Relaxed structures: SiC7

One point defect at a time was put into strained SiC7: C vacancy (site 2 of 3); Si vacancy. The perfect cell has 32 atoms. Its lattice was held, and the atoms relaxed.

A neutral C vacancy (site 2 of 3) in SiC7 (P-42m), under -1% of biaxial strain in the (001) plane, 32-atom cell, relaxed in PBE (VASP):
{"group": "I-42m", "cell": {"a": 7.546, "c": 7.654}, "sites": [["C", "2b", 0, 0, 0.5], ["C", "4c", 0, 0.5, 0], ["C", "8i", 0.1046, 0.1046, 0.8382], ["C", "8i", 0.1243, 0.1243, 0.3774], ["C", "16j", 0.0004, 0.2504, 0.2614], ["C", "16j", 0.1124, 0.3805, 0.1321], ["Si", "8i", 0.23, 0.23, 0.9988]]}

A neutral Si vacancy in SiC7 (P-42m), under -1% of biaxial strain in the (001) plane, 32-atom cell, spin-polarized, relaxed in PBE (VASP):
{"group": "I-42m", "cell": {"a": 7.546, "c": 7.654}, "sites": [["C", "8i", 0.1298, 0.1298, 0.8679], ["C", "8i", 0.1341, 0.1341, 0.3643], ["C", "8i", 0.2442, 0.2442, 0.0021], ["C", "16j", 0.0016, 0.2454, 0.2458], ["C", "16j", 0.1333, 0.3641, 0.134], ["Si", "2b", 0, 0, 0.5], ["Si", "4c", 0, 0.5, 0]]}
